Relaxed structures: Sb2Te

In Sb2Te, one Sb atom in 24 (site 3 of 3) was replaced by Mn or Nb. All runs used one cell of 36 atoms, in which the atoms and the lattice relaxed.

Mn substituting for Sb (site 3 of 3) in Sb2Te (P-3m1), 1 in 24, spin-polarized, relaxed in r2SCAN+rVV10:
{"group": "P3m1", "cell": {"a": 8.557, "c": 17.68}, "sites": [["Mn", "1a", 0, 0, 0.4458], ["Sb", "1a", 0, 0, 0.1072], ["Sb", "1b", "1/3", "2/3", 0.347], ["Sb", "1b", "1/3", "2/3", 0.6426], ["Sb", "1c", "2/3", "1/3", 0.5643], ["Sb", "1c", "2/3", "1/3", 0.8831], ["Sb", "3d", 0.1609, 0.3218, 0.5594], ["Sb", "3d", 0.1666, 0.3332, 0.8907], ["Sb", "3d", 0.3116, 0.1558, 0.3554], ["Sb", "3d", 0.3328, 0.1664, 0.6509], ["Sb", "3d", 0.5012, 0.0024, 0.1158], ["Sb", "3d", 0.5021, 0.0042, 0.4311], ["Te", "1a", 0, 0, 0.7934], ["Te", "1b", "1/3", "2/3", 0.001], ["Te", "1c", "2/3", "1/3", 0.2146], ["Te", "3d", 0.0035, 0.5018, 0.7902], ["Te", "3d", 0.1652, 0.3303, 0.2084], ["Te", "3d", 0.3351, 0.1676, 0.9986]]}

Mn substituting for Sb (site 3 of 3) in Sb2Te (P-3m1), 1 in 24, spin-polarized, relaxed in rVV10:
{"group": "P3m1", "cell": {"a": 8.752, "c": 17.863}, "sites": [["Mn", "1a", 0, 0, 0.4476], ["Sb", "1a", 0, 0, 0.1079], ["Sb", "1b", "1/3", "2/3", 0.3458], ["Sb", "1b", "1/3", "2/3", 0.644], ["Sb", "1c", "2/3", "1/3", 0.5654], ["Sb", "1c", "2/3", "1/3", 0.8822], ["Sb", "3d", 0.1604, 0.3209, 0.5595], ["Sb", "3d", 0.1665, 0.333, 0.8893], ["Sb", "3d", 0.3049, 0.1524, 0.3565], ["Sb", "3d", 0.3326, 0.1663, 0.6518], ["Sb", "3d", 0.5011, 0.0022, 0.4312], ["Sb", "3d", 0.5011, 0.0022, 0.116], ["Te", "1a", 0, 0, 0.7917], ["Te", "1b", "1/3", "2/3", 0.0002], ["Te", "1c", "2/3", "1/3", 0.2147], ["Te", "3d", 0.0038, 0.5019, 0.7888], ["Te", "3d", 0.165, 0.3299, 0.2089], ["Te", "3d", 0.3353, 0.1676, 0.9983]]}

Nb substituting for Sb (site 3 of 3) in Sb2Te (P-3m1), 1 in 24, relaxed in r2SCAN+rVV10:
{"group": "P3m1", "cell": {"a": 8.537, "c": 17.778}, "sites": [["Nb", "1a", 0, 0, 0.452], ["Sb", "1a", 0, 0, 0.1042], ["Sb", "1b", "1/3", "2/3", 0.3479], ["Sb", "1b", "1/3", "2/3", 0.6406], ["Sb", "1c", "2/3", "1/3", 0.5671], ["Sb", "1c", "2/3", "1/3", 0.8798], ["Sb", "3d", 0.1568, 0.3136, 0.5618], ["Sb", "3d", 0.1661, 0.3323, 0.8897], ["Sb", "3d", 0.3017, 0.1508, 0.3587], ["Sb", "3d", 0.3366, 0.1683, 0.6555], ["Sb", "3d", 0.5002, 0.0004, 0.1134], ["Sb", "3d", 0.5006, 0.0012, 0.4329], ["Te", "1a", 0, 0, 0.7927], ["Te", "1b", "1/3", "2/3", 0.9986], ["Te", "1c", "2/3", "1/3", 0.2089], ["Te", "3d", 0.0034, 0.5017, 0.7878], ["Te", "3d", 0.1646, 0.3292, 0.2061], ["Te", "3d", 0.3356, 0.1678, 0.9969]]}

Nb substituting for Sb (site 3 of 3) in Sb2Te (P-3m1), 1 in 24, relaxed in rVV10:
{"group": "P3m1", "cell": {"a": 8.743, "c": 17.948}, "sites": [["Nb", "1a", 0, 0, 0.4522], ["Sb", "1a", 0, 0, 0.1053], ["Sb", "1b", "1/3", "2/3", 0.3455], ["Sb", "1b", "1/3", "2/3", 0.6429], ["Sb", "1c", "2/3", "1/3", 0.5667], ["Sb", "1c", "2/3", "1/3", 0.8797], ["Sb", "3d", 0.1578, 0.3157, 0.5613], ["Sb", "3d", 0.1659, 0.3319, 0.8893], ["Sb", "3d", 0.2996, 0.1498, 0.3578], ["Sb", "3d", 0.336, 0.168, 0.6549], ["Sb", "3d", 0.5001, 0.0003, 0.4314], ["Sb", "3d", 0.5004, 0.0008, 0.1152], ["Te", "1a", 0, 0, 0.7918], ["Te", "1b", "1/3", "2/3", 0.9987], ["Te", "1c", "2/3", "1/3", 0.211], ["Te", "3d", 0.0032, 0.5016, 0.7876], ["Te", "3d", 0.1645, 0.329, 0.2074], ["Te", "3d", 0.3353, 0.1676, 0.9972]]}
